Relaxed structures: NbMoS4

The amount of Al in a sheet of strained NbMoS4 was varied, by putting it in place of one Mo atom in cells of 36 and 24 atoms. In each cell the atoms relaxed at a fixed lattice.

A sheet of NbMoS4, under +4% of biaxial strain in its plane, relaxed in PBEsol (Quantum ESPRESSO):
6
Lattice="5.8326 0 0 0 3.3631 0 0 0 16.1396" pbc="T T F"
S 3.922 0 6.555
S 0.935 1.682 6.584
Mo 5.816 0 8.068
Nb 2.939 1.682 8.068
S 3.922 0 9.582
S 0.935 1.682 9.553

A sheet of NbMoS4, under +4% of biaxial strain in its plane, relaxed in rev-vdW-DF2 (CP2K):
6
Lattice="5.8326 0 0 0 3.3631 0 0 0 16.1396" pbc="T T F"
S 3.917 0 6.529
S 0.94 1.682 6.556
Mo 5.817 0 8.068
Nb 2.938 1.682 8.068
S 3.917 0 9.608
S 0.94 1.682 9.581

Al substituting for Mo in a sheet of NbMoS4, under +4% of biaxial strain in its plane, 16.7% Al, relaxed in PBEsol (Quantum ESPRESSO):
36
Lattice="-5.8326 10.0893 0 -5.8326 -10.0893 0 0 0 16.1396" pbc="T T F"
S -7.734 -6.71 6.545
S -7.825 0 6.54
S -7.734 6.71 6.545
S -4.923 -8.417 6.566
S -4.876 -5.093 6.556
S -7.708 -3.352 6.565
S -4.864 -1.781 6.562
S -1.945 0 6.555
S -4.864 1.781 6.562
S -7.708 3.352 6.565
S -4.876 5.093 6.556
S -4.923 8.417 6.566
Mo -5.834 -6.729 8.068
Nb -8.743 -5.041 8.068
Mo -5.804 -3.463 8.068
Nb -8.804 -1.694 8.068
Nb -2.882 -1.729 8.068
Al -5.843 0 8.068
Mo -0.032 0 8.068
Nb -8.804 1.694 8.068
Nb -2.882 1.729 8.068
Mo -5.804 3.463 8.068
Nb -8.743 5.041 8.068
Mo -5.834 6.729 8.068
S -4.923 -8.417 9.571
S -7.734 -6.71 9.592
S -4.876 -5.093 9.581
S -7.708 -3.352 9.571
S -4.864 -1.781 9.575
S -7.825 0 9.597
S -1.945 0 9.582
S -4.864 1.781 9.575
S -7.708 3.352 9.571
S -4.876 5.093 9.581
S -7.734 6.71 9.592
S -4.923 8.417 9.571

Al substituting for Mo in a sheet of NbMoS4, under +4% of biaxial strain in its plane, 16.7% Al, relaxed in rev-vdW-DF2 (CP2K):
36
Lattice="-5.8326 10.0893 0 -5.8326 -10.0893 0 0 0 16.1396" pbc="T T F"
S -4.918 -8.416 6.539
S -7.74 -6.709 6.519
S -4.872 -5.089 6.53
S -7.714 -3.351 6.54
S -4.865 -1.764 6.541
S -7.815 0 6.523
S -1.951 0 6.531
S -4.865 1.764 6.541
S -7.714 3.351 6.54
S -4.872 5.089 6.53
S -7.74 6.709 6.519
S -4.918 8.416 6.539
Mo -5.834 -6.727 8.068
Nb -8.743 -5.041 8.068
Mo -5.804 -3.46 8.068
Nb -8.805 -1.693 8.068
Nb -2.882 -1.73 8.068
Al -5.843 0 8.068
Mo -0.029 0 8.068
Nb -8.805 1.693 8.068
Nb -2.882 1.73 8.068
Mo -5.804 3.46 8.068
Nb -8.743 5.041 8.068
Mo -5.834 6.727 8.068
S -4.918 -8.416 9.598
S -7.74 -6.709 9.617
S -4.872 -5.089 9.607
S -7.714 -3.351 9.597
S -4.865 -1.764 9.596
S -7.815 0 9.614
S -1.951 0 9.606
S -4.865 1.764 9.596
S -7.714 3.351 9.597
S -4.872 5.089 9.607
S -7.74 6.709 9.617
S -4.918 8.416 9.598

Al substituting for Mo in a sheet of NbMoS4, under +4% of biaxial strain in its plane, 25% Al, relaxed in PBEsol (Quantum ESPRESSO):
24
Lattice="-5.8326 6.7262 0 -5.8326 -6.7262 0 0 0 16.1396" pbc="T T F"
S -7.802 0 6.537
S -4.907 -5.091 6.553
S -7.693 -3.337 6.557
S -4.86 -1.772 6.552
S -1.971 0 6.553
S -4.86 1.772 6.552
S -7.693 3.337 6.557
S -4.907 5.091 6.553
Mo -5.791 -3.446 8.068
Nb -8.805 -1.679 8.068
Nb -2.898 -1.729 8.068
Al -5.848 0 8.068
Mo -0.038 0 8.068
Nb -8.805 1.679 8.068
Nb -2.898 1.729 8.068
Mo -5.791 3.446 8.068
S -4.907 -5.091 9.584
S -7.693 -3.337 9.58
S -4.86 -1.772 9.585
S -7.802 0 9.6
S -1.971 0 9.584
S -4.86 1.772 9.585
S -7.693 3.337 9.58
S -4.907 5.091 9.584

Al substituting for Mo in a sheet of NbMoS4, under +4% of biaxial strain in its plane, 25% Al, relaxed in rev-vdW-DF2 (CP2K):
24
Lattice="-5.8326 6.7262 0 -5.8326 -6.7262 0 0 0 16.1396" pbc="T T F"
S -4.903 -5.086 6.525
S -7.699 -3.337 6.531
S -4.859 -1.757 6.53
S -7.795 0 6.519
S -1.973 0 6.528
S -4.859 1.757 6.53
S -7.699 3.337 6.531
S -4.903 5.086 6.525
Mo -5.789 -3.443 8.068
Nb -8.807 -1.68 8.068
Nb -2.898 -1.729 8.068
Al -5.852 0 8.068
Mo -0.034 0 8.068
Nb -8.807 1.68 8.068
Nb -2.898 1.729 8.068
Mo -5.789 3.443 8.068
S -4.903 -5.086 9.612
S -7.699 -3.337 9.606
S -4.859 -1.757 9.607
S -7.795 0 9.618
S -1.973 0 9.609
S -4.859 1.757 9.607
S -7.699 3.337 9.606
S -4.903 5.086 9.612
